Relaxed structures: Mg2HgZn3S6

In Mg2HgZn3S6, one Zn atom in 9 (site 3 of 3) was replaced by Ga or Sb. All runs used one cell of 36 atoms, in which the atoms and the lattice relaxed.

Mg2HgZn3S6 (Cm), relaxed in r2SCAN:
{"group": "Cm", "cell": {"a": 14.592, "b": 3.923, "c": 9.39, "beta": 105.31}, "sites": [["Hg", "2a", 0.3869, 0.5, 0.772], ["Mg", "2a", 0.0571, 0.5, 0.1179], ["Mg", "2a", 0.2768, 0, 0.0599], ["S", "2a", 0.0972, 0, 0.567], ["S", "2a", 0.1541, 0, 0.1914], ["S", "2a", 0.2551, 0.5, 0.9007], ["S", "2a", 0.3141, 0.5, 0.496], ["S", "2a", 0.4311, 0, 0.2461], ["S", "2a", 0.4994, 0, 0.8494], ["Zn", "2a", 0.112, 0.5, 0.7136], ["Zn", "2a", 0.2206, 0, 0.4448], ["Zn", "2a", 0.4456, 0.5, 0.3913]]}

Mg2HgZn3S6 (Cm), relaxed in PBEsol:
{"group": "Cm", "cell": {"a": 14.503, "b": 3.902, "c": 9.345, "beta": 105.29}, "sites": [["Hg", "2a", 0.3873, 0.5, 0.7725], ["Mg", "2a", 0.0569, 0.5, 0.1178], ["Mg", "2a", 0.277, 0, 0.0593], ["S", "2a", 0.097, 0, 0.5665], ["S", "2a", 0.1547, 0, 0.1926], ["S", "2a", 0.2547, 0.5, 0.8985], ["S", "2a", 0.3142, 0.5, 0.4971], ["S", "2a", 0.4311, 0, 0.2477], ["S", "2a", 0.4991, 0, 0.8482], ["Zn", "2a", 0.1117, 0.5, 0.7121], ["Zn", "2a", 0.221, 0, 0.4458], ["Zn", "2a", 0.4453, 0.5, 0.3919]]}

Mg2HgZn3S6 (Cm), relaxed in r2SCAN+rVV10:
{"group": "Cm", "cell": {"a": 14.539, "b": 3.906, "c": 9.36, "beta": 105.34}, "sites": [["Hg", "2a", 0.3866, 0.5, 0.7718], ["Mg", "2a", 0.0569, 0.5, 0.1177], ["Mg", "2a", 0.2769, 0, 0.0601], ["S", "2a", 0.0973, 0, 0.567], ["S", "2a", 0.1542, 0, 0.1916], ["S", "2a", 0.255, 0.5, 0.9005], ["S", "2a", 0.3142, 0.5, 0.4959], ["S", "2a", 0.4312, 0, 0.2463], ["S", "2a", 0.4994, 0, 0.8492], ["Zn", "2a", 0.1119, 0.5, 0.7133], ["Zn", "2a", 0.2207, 0, 0.4452], ["Zn", "2a", 0.4457, 0.5, 0.3916]]}

Ga substituting for Zn (site 3 of 3) in Mg2HgZn3S6 (Cm), 1 in 9, relaxed in r2SCAN:
36
Lattice="-7.3268 -5.9218 -0.0143 7.3268 -5.9218 0.0143 -2.512 0 9.0659" pbc="T T T"
Mg 3.899 -7.907 0.568
Mg -3.425 -5.922 0.552
Mg 3.899 -3.937 0.568
Mg 0.54 -9.874 1.075
Mg 0.539 -5.922 1.07
Mg 0.54 -1.969 1.075
S 1.766 -7.894 1.732
S -5.555 -5.922 1.727
S 1.766 -3.95 1.732
S -1.629 -9.873 2.229
S -1.62 -5.922 2.237
S -1.629 -1.97 2.229
Zn -1.792 -7.903 3.533
Zn -1.792 -3.94 3.533
Zn 5.539 -5.922 3.556
Zn 2.143 -7.911 4.021
Zn -5.21 -5.922 4.024
Zn 2.143 -3.932 4.021
S -3.966 -7.889 4.488
S 3.344 -5.922 4.494
S -3.966 -3.955 4.488
S 0.014 -7.952 5.126
S -7.328 -5.922 5.12
S 0.014 -3.892 5.126
Zn -0.157 -9.905 6.483
Ga -0.127 -5.922 6.467
Zn -0.157 -1.938 6.483
Hg -3.629 -7.918 7.011
Hg 3.789 -5.922 6.992
Hg -3.629 -3.926 7.011
S -2.141 -9.857 7.704
S -2.14 -5.922 7.68
S -2.141 -1.987 7.704
S -5.877 -7.892 8.178
S 1.507 -5.922 8.195
S -5.877 -3.951 8.178

Ga substituting for Zn (site 3 of 3) in Mg2HgZn3S6 (Cm), 1 in 9, relaxed in PBEsol:
36
Lattice="-7.2764 -5.8922 -0.017 7.2764 -5.8922 0.017 -2.4913 0 9.029" pbc="T T T"
Mg -3.387 -5.892 0.537
Mg 3.881 -7.87 0.564
Mg 3.881 -3.914 0.564
Mg 0.536 -9.827 1.069
Mg 0.532 -5.892 1.068
Mg 0.536 -1.957 1.069
S 1.761 -7.855 1.736
S -5.503 -5.892 1.728
S 1.761 -3.929 1.736
S -1.619 -9.825 2.237
S -1.614 -5.892 2.247
S -1.619 -1.96 2.237
Zn -1.785 -7.864 3.523
Zn -1.785 -3.92 3.523
Zn 5.496 -5.892 3.551
Zn 2.128 -7.871 4.014
Zn -5.172 -5.892 4.013
Zn 2.128 -3.913 4.014
S -3.942 -7.85 4.481
S 3.319 -5.892 4.491
S -3.942 -3.935 4.481
S 0.01 -7.918 5.098
S -7.279 -5.892 5.093
S 0.01 -3.866 5.098
Zn -0.153 -9.858 6.444
Ga -0.123 -5.892 6.428
Zn -0.153 -1.927 6.444
Hg -3.591 -7.881 6.979
Hg 3.762 -5.892 6.967
Hg -3.591 -3.904 6.979
S -2.14 -5.892 7.645
S -2.127 -9.81 7.661
S -2.127 -1.974 7.661
S -5.828 -7.854 8.12
S -5.828 -3.93 8.12
S 1.508 -5.892 8.155

Ga substituting for Zn (site 3 of 3) in Mg2HgZn3S6 (Cm), 1 in 9, relaxed in r2SCAN+rVV10:
36
Lattice="-7.3007 -5.8949 -0.0119 7.3007 -5.8949 0.0119 -2.5061 0 9.0341" pbc="T T T"
Mg 3.885 -7.871 0.566
Mg -3.412 -5.895 0.553
Mg 3.885 -3.919 0.566
Mg 0.535 -9.83 1.069
Mg 0.534 -5.895 1.061
Mg 0.535 -1.96 1.069
S 1.759 -7.857 1.726
S -5.535 -5.895 1.726
S 1.759 -3.932 1.726
S -1.623 -9.828 2.224
S -1.614 -5.895 2.232
S -1.623 -1.962 2.224
Zn -1.786 -7.867 3.525
Zn 5.519 -5.895 3.544
Zn -1.786 -3.923 3.525
Zn 2.135 -7.875 4.009
Zn -5.193 -5.895 4.016
Zn 2.135 -3.914 4.009
S -3.952 -7.853 4.473
S 3.332 -5.895 4.476
S -3.952 -3.937 4.473
S 0.014 -7.914 5.107
S -7.303 -5.895 5.104
S 0.014 -3.876 5.107
Ga -0.126 -5.895 6.439
Zn -0.16 -9.86 6.457
Zn -0.16 -1.929 6.457
Hg -3.622 -7.881 6.987
Hg 3.771 -5.895 6.963
Hg -3.622 -3.909 6.987
S -2.131 -5.895 7.646
S -2.134 -9.811 7.675
S -2.134 -1.979 7.675
S -5.86 -7.856 8.149
S -5.86 -3.933 8.149
S 1.5 -5.895 8.162

Sb substituting for Zn (site 3 of 3) in Mg2HgZn3S6 (Cm), 1 in 9, spin-polarized, relaxed in r2SCAN:
36
Lattice="-7.2932 -5.9669 0.0017 7.2932 -5.9669 -0.0017 -2.5215 0 9.176" pbc="T T T"
Mg 3.906 -7.935 0.548
Mg 3.906 -3.998 0.548
Mg -3.322 -5.967 0.576
Mg 0.565 -9.966 1.079
Mg 0.565 -1.967 1.079
Mg 0.581 -5.967 1.243
S 1.795 -7.984 1.76
S -5.473 -5.967 1.771
S 1.795 -3.949 1.76
S -1.609 -9.974 2.236
S -1.609 -1.96 2.236
S -1.594 -5.967 2.348
Zn -1.746 -8.021 3.552
Zn 5.528 -5.967 3.58
Zn -1.746 -3.913 3.552
Zn 2.21 -8.005 4.04
Zn 2.21 -3.929 4.04
Zn -5.148 -5.967 4.08
S -3.887 -7.939 4.577
S 3.342 -5.967 4.563
S -3.887 -3.995 4.577
S 0.08 -8.286 5.047
S 0.08 -3.647 5.047
S -7.269 -5.967 5.194
Sb -0.697 -5.967 6.149
Zn -0.164 -10.049 6.584
Zn -0.164 -1.885 6.584
Hg -3.661 -8.066 7.094
Hg 3.588 -5.967 7.114
Hg -3.661 -3.868 7.094
S -2.156 -9.975 7.796
S -2.156 -1.959 7.796
S -2.467 -5.967 8.055
S -5.871 -7.955 8.312
S -5.871 -3.979 8.312
S 1.451 -5.967 8.363

Sb substituting for Zn (site 3 of 3) in Mg2HgZn3S6 (Cm), 1 in 9, spin-polarized, relaxed in PBEsol:
36
Lattice="-7.2491 -5.9319 0.0069 7.2491 -5.9319 -0.0069 -2.5129 0 9.1203" pbc="T T T"
Mg 3.88 -7.872 0.514
Mg 3.88 -3.992 0.514
Mg -3.29 -5.932 0.565
Mg 0.562 -9.911 1.074
Mg 0.562 -1.953 1.074
Mg 0.579 -5.932 1.269
S 1.796 -7.942 1.759
S -5.427 -5.932 1.773
S 1.796 -3.921 1.759
S -1.61 -9.917 2.227
S -1.61 -1.946 2.227
S -1.593 -5.932 2.358
Zn -1.745 -7.974 3.541
Zn -1.745 -3.89 3.541
Zn 5.484 -5.932 3.553
Zn 2.208 -7.954 4.027
Zn 2.208 -3.909 4.027
Zn -5.111 -5.932 4.067
S 3.325 -5.932 4.544
S -3.865 -7.89 4.569
S -3.865 -3.974 4.569
S 0.081 -8.227 5.015
S 0.081 -3.636 5.015
S -7.229 -5.932 5.153
Sb -0.72 -5.932 6.105
Zn -0.17 -9.992 6.528
Zn -0.17 -1.871 6.528
Hg -3.631 -8.006 7.069
Hg 3.576 -5.932 7.084
Hg -3.631 -3.858 7.069
S -2.149 -9.92 7.739
S -2.149 -1.944 7.739
S -2.466 -5.932 8.026
S -5.844 -7.912 8.244
S 1.373 -5.932 8.209
S -5.844 -3.952 8.244

Sb substituting for Zn (site 3 of 3) in Mg2HgZn3S6 (Cm), 1 in 9, spin-polarized, relaxed in r2SCAN+rVV10:
36
Lattice="-7.2606 -5.9387 0.0077 7.2606 -5.9387 -0.0077 -2.5178 0 9.1504" pbc="T T T"
Mg 3.886 -7.894 0.537
Mg 3.886 -3.984 0.537
Mg -3.299 -5.939 0.58
Mg 0.562 -9.922 1.07
Mg 0.562 -1.955 1.07
Mg 0.583 -5.939 1.251
S 1.789 -7.951 1.758
S -5.444 -5.939 1.772
S 1.789 -3.926 1.758
S -1.602 -9.93 2.227
S -1.602 -1.947 2.227
S -1.584 -5.939 2.351
Zn -1.736 -7.987 3.543
Zn -1.736 -3.89 3.543
Zn 5.504 -5.939 3.566
Zn 2.203 -7.965 4.032
Zn 2.203 -3.913 4.032
Zn -5.124 -5.939 4.075
S 3.33 -5.939 4.548
S -3.867 -7.901 4.567
S -3.867 -3.977 4.567
S 0.083 -8.245 5.035
S 0.083 -3.632 5.035
S -7.236 -5.939 5.182
Sb -0.728 -5.939 6.119
Zn -0.171 -10.002 6.563
Zn -0.171 -1.875 6.563
Hg -3.655 -8.026 7.074
Hg 3.552 -5.939 7.092
Hg -3.655 -3.852 7.074
S -2.154 -9.932 7.771
S -2.154 -1.946 7.771
S -2.472 -5.939 8.046
S -5.853 -7.917 8.293
S 1.408 -5.939 8.313
S -5.853 -3.96 8.293
